Tetragonal Sr4PbSe5 from first principles

The starting structure is a calculated one from the Alexandria database (agm006093738).

Method
The geometry is from HSE06 (our DFT code, 420 eV cutoff) under symmetry constraints. Single-point runs followed with the hybrid HISS+SOC (our DFT code). Values from r2SCAN (our DFT code) and the machine-learned potential SevenNet-l3i5 follow a separate relaxation.

Computing times, on virtual CPUs of a shared AMD EPYC server
Method | k-points | One run
HSE06 (our DFT code) | 5×5×5 | 65 s on 6 CPUs
HSE06 (VASP) | 3×3×3 | not given
r2SCAN (our DFT code) | 5×5×5 | 83 s on 1 CPU
r2SCAN+rVV10 (our DFT code) | 5×5×5 | 54 s on 1 CPU
HISS+SOC (our DFT code) | 3×3×3 | 2.6 min on 6 CPUs
G0W0@PBEsol (VASP) | 4×4×4 | not given
SevenNet-l3i5 | n/a | under 1 s on 1 CPU
One run is the wall time to compute the 10-atom cell from scratch, at fixed geometry with those k-points, plus any analysis of its bands, orbitals and charges, which differs between methods. Semilocal runs correct the energies, forces and stresses of HSE06 (VASP) for a coarse k-mesh, and a single run's time leaves them out.

HISS is a doubly range-separated hybrid on PBE, with exact exchange only at middle range.

Structure
The crystal is tetragonal, I4/m (No. 87), with a = 9.895 Å, c = 6.244 Å. Its sites are Se 2b (0, 0, 1/2), 8h (0.300, 0.100, 0); Sr 8h (0.201, 0.399, 0); Pb 2a (0, 0, 0). Sr has 6 Se at 3.12 to 3.15 Å; Pb has 6 Se at 3.12 to 3.13 Å.

Properties
Property | Method and value
Band gap (eV) | HSE06 gives 2.74, r2SCAN gives 2.51, HISS+SOC gives 2.38
Formation energy (eV/atom) | HSE06 gives −1.932, r2SCAN gives −2.040, SevenNet-l3i5 gives −1.766
Volume per atom (Å³) | HSE06 gives 30.57, r2SCAN gives 30.63, SevenNet-l3i5 gives 31.10
Bulk modulus (GPa) | SevenNet-l3i5 gives 41
Harmonic-mean electron mass (m_e) | r2SCAN gives 0.260
Harmonic-mean hole mass (m_e) | r2SCAN gives 0.41
Shear modulus (GPa) | SevenNet-l3i5 gives 21
Debye temperature from elasticity (K) | SevenNet-l3i5 gives 214
Highest TO phonon at Γ (cm⁻¹) | SevenNet-l3i5 gives 131

In HSE06 the gap is nearly direct.

Stability
At 0 K, PBEsol in our DFT code finds no imaginary vibration at the zone centre.